Trigonal ZnGa2Se2 from first principles

This crystal was derived from HgGa2Se2 (C2/m) by replacing Hg by Zn.

How was it computed?
Our DFT code relaxed the cell in PBEsol, with our DFT code's soft PAW datasets, plane waves to 420 eV, Gaussian smearing of 0.02 eV. A copy was also relaxed with the hybrid HSE06 (our DFT code) and the machine-learned potential PET-OMat-S.

Computing times, on virtual CPUs of a shared AMD EPYC server
Method | k-points | One run
PBEsol (our DFT code) | 8×8×3 | 32 s on 1 CPU
r2SCAN (our DFT code) | 8×8×3 | 31 s on 1 CPU
PBEsol0 (our DFT code) | 4×4×2 | 51 s on 1 CPU
HSE06 (our DFT code) | 4×4×2 | 54 s on 1 CPU
PET-OMat-S | n/a | 1 s on 1 CPU
One run is the wall time to compute the 5-atom cell from scratch, at fixed geometry with those k-points, plus any analysis of its bands, orbitals and charges, which differs between methods. Semilocal runs correct the energies, forces and stresses of PBEsol0 (our DFT code) and HSE06 (our DFT code) for a coarse k-mesh, and a single run's time leaves them out.

A machine-learned potential finds that this structure, once disturbed, distorts and gains at least 53 meV per atom. The HSE06 k-mesh is coarse, which can put its gap about 0.05 eV off.

Where are the atoms?
The crystal is trigonal (R-3m). Its primitive cell in POSCAR format:
ZnGa2Se2
1.0
3.2279 -1.8637 0.0222
3.2279 1.8637 0.0222
-2.2243 0 10.487
Ga Se Zn
2 2 1
Direct
0.4615 0.4615 0.3844
0.5385 0.5385 0.6156
0.243 0.243 0.729
0.757 0.757 0.271
0 0 0

What does the calculation predict?
Property | PBEsol | HSE06 | PET-OMat-S
Band gap (eV) | 0.65 | 1.25 | n/a
Formation energy (eV/atom) | −0.203 | −0.362 | −0.290
Volume per atom (Å³) | 25.27 | 28.52 | 28.64
Bulk modulus (GPa) | 21 | n/a | 12
Harmonic-mean electron mass (m_e) | 0.234 | 0.168 | n/a
Harmonic-mean hole mass (m_e) | 0.17 | 0.66 | n/a

In PBEsol the gap is indirect. The hybrid PBEsol0 in our DFT code disagrees on the band gap, giving 2.13 eV. Local-orbital LDA in the program CP2K disagrees on the band gap, giving 0.21 eV.

What is known of its stability?
At 0 K, PBEsol finds a vibration that is very soft or unstable.